Relaxed structures: AgAu3Ga4O8

In AgAu3Ga4O8, a fraction x of the Au atoms was replaced by Cu. Every composition used one cell of 16 atoms with 3 of these sites, and the atoms and the lattice relaxed.

AgAu3Ga4O8 (R-3m), relaxed in PBE0+SOC:
{"group": "R-3m", "cell": {"a": 6.014, "c": 18.436}, "sites": [["Ag", "3a", 0, 0, 0], ["Au", "9e", 0, 0.5, 0], ["Ga", "3b", 0, 0, 0.5], ["Ga", "9d", 0, 0.5, 0.5], ["O", "6c", 0, 0, 0.1173], ["O", "18h", 0.004, 0.502, 0.1116]]}

CuAgAu2Ga4O8 (C2/m), relaxed in PBEsol:
{"group": "C2/m", "cell": {"a": 10.311, "b": 5.982, "c": 6.956, "beta": 119.51}, "sites": [["Ag", "2b", 0, 0.5, 0], ["Au", "4e", 0.25, 0.25, 0], ["Cu", "2a", 0, 0, 0], ["Ga", "2c", 0, 0, 0.5], ["Ga", "2d", 0, 0.5, 0.5], ["Ga", "4f", 0.25, 0.25, 0.5], ["O", "4i", 0.1055, 0, 0.3205], ["O", "4i", 0.1158, 0.5, 0.3458], ["O", "8j", 0.1376, 0.2477, 0.6651]]}

CuAgAu2Ga4O8 (C2/m), relaxed in r2SCAN:
{"group": "C2/m", "cell": {"a": 10.31, "b": 5.985, "c": 6.974, "beta": 119.4}, "sites": [["Ag", "2b", 0, 0.5, 0], ["Au", "4e", 0.25, 0.25, 0], ["Cu", "2a", 0, 0, 0], ["Ga", "2c", 0, 0, 0.5], ["Ga", "2d", 0, 0.5, 0.5], ["Ga", "4f", 0.25, 0.25, 0.5], ["O", "4i", 0.1057, 0, 0.3216], ["O", "4i", 0.1167, 0.5, 0.3482], ["O", "8j", 0.1372, 0.2474, 0.6641]]}

CuAgAu2Ga4O8 (C2/m), relaxed in PBE0+SOC:
{"group": "C2/m", "cell": {"a": 10.353, "b": 6.006, "c": 6.961, "beta": 119.62}, "sites": [["Ag", "2b", 0, 0.5, 0], ["Au", "4e", 0.25, 0.25, 0], ["Cu", "2a", 0, 0, 0], ["Ga", "2c", 0, 0, 0.5], ["Ga", "2d", 0, 0.5, 0.5], ["Ga", "4f", 0.25, 0.25, 0.5], ["O", "4i", 0.1063, 0, 0.3241], ["O", "4i", 0.1166, 0.5, 0.3491], ["O", "8j", 0.1375, 0.2475, 0.6653]]}

Cu2AgAuGa4O8 (C2/m), relaxed in PBEsol:
{"group": "C2/m", "cell": {"a": 10.301, "b": 5.96, "c": 6.867, "beta": 120.07}, "sites": [["Ag", "2a", 0, 0, 0], ["Au", "2b", 0, 0.5, 0], ["Cu", "4e", 0.25, 0.25, 0], ["Ga", "2c", 0, 0, 0.5], ["Ga", "2d", 0, 0.5, 0.5], ["Ga", "4f", 0.25, 0.25, 0.5], ["O", "4i", 0.1104, 0.5, 0.336], ["O", "4i", 0.1144, 0, 0.345], ["O", "8j", 0.1427, 0.2519, 0.6803]]}

Cu2AgAuGa4O8 (C2/m), relaxed in r2SCAN:
{"group": "C2/m", "cell": {"a": 10.294, "b": 5.958, "c": 6.885, "beta": 119.99}, "sites": [["Ag", "2b", 0, 0.5, 0], ["Au", "2a", 0, 0, 0], ["Cu", "4e", 0.25, 0.25, 0], ["Ga", "2c", 0, 0, 0.5], ["Ga", "2d", 0, 0.5, 0.5], ["Ga", "4f", 0.25, 0.25, 0.5], ["O", "4i", 0.1105, 0, 0.3369], ["O", "4i", 0.1151, 0.5, 0.3472], ["O", "8j", 0.1423, 0.2479, 0.6793]]}

Cu2AgAuGa4O8 (C2/m), relaxed in PBE0+SOC:
{"group": "C2/m", "cell": {"a": 10.34, "b": 5.983, "c": 6.876, "beta": 120.14}, "sites": [["Ag", "2b", 0, 0.5, 0], ["Au", "2a", 0, 0, 0], ["Cu", "4e", 0.25, 0.25, 0], ["Ga", "2c", 0, 0, 0.5], ["Ga", "2d", 0, 0.5, 0.5], ["Ga", "4f", 0.25, 0.25, 0.5], ["O", "4i", 0.1101, 0, 0.3355], ["O", "4i", 0.1154, 0.5, 0.3475], ["O", "8j", 0.1418, 0.2476, 0.6777]]}

Cu3AgGa4O8 (R-3m), relaxed in PBEsol:
{"group": "R-3m", "cell": {"a": 5.948, "c": 17.47}, "sites": [["Ag", "3a", 0, 0, 0], ["Cu", "9e", 0, 0.5, 0], ["Ga", "3b", 0, 0, 0.5], ["Ga", "9d", 0, 0.5, 0.5], ["O", "6c", 0, 0, 0.1151], ["O", "18h", 0.003, 0.5015, 0.1066]]}

Cu3AgGa4O8 (R-3m), relaxed in r2SCAN:
{"group": "R-3m", "cell": {"a": 5.941, "c": 17.526}, "sites": [["Ag", "3a", 0, 0, 0], ["Cu", "9e", 0, 0.5, 0], ["Ga", "3b", 0, 0, 0.5], ["Ga", "9d", 0, 0.5, 0.5], ["O", "6c", 0, 0, 0.1158], ["O", "18h", 0.0034, 0.5017, 0.1069]]}

Cu3AgGa4O8 (R-3m), relaxed in PBE0+SOC:
{"group": "R-3m", "cell": {"a": 5.967, "c": 17.494}, "sites": [["Ag", "3b", 0, 0, 0.5], ["Cu", "9d", 0, 0.5, 0.5], ["Ga", "3a", 0, 0, 0], ["Ga", "9e", 0, 0.5, 0], ["O", "6c", 0, 0, 0.3842], ["O", "18h", 0.0033, 0.5016, 0.6073]]}
